Relaxed structures: Co3NiCu2

In Co3NiCu2, every Ni atom was replaced by Al or Pt. Each began in the structure of Co3NiCu2, and the atoms and the lattice relaxed within its symmetry.

Co3PtCu2 (Amm2), held on the lattice of Co3NiCu2, spin-polarized, relaxed in PBEsol:
{"group": "Amm2", "cell": {"a": 3.513, "b": 3.504, "c": 10.464}, "sites": [["Co", "2a", 0, 0, 0.0067], ["Co", "2b", 0.5, 0, 0.1552], ["Co", "2b", 0.5, 0, 0.5077], ["Cu", "2a", 0, 0, 0.3352], ["Cu", "2a", 0, 0, 0.6617], ["Pt", "2b", 0.5, 0, 0.8335]]}
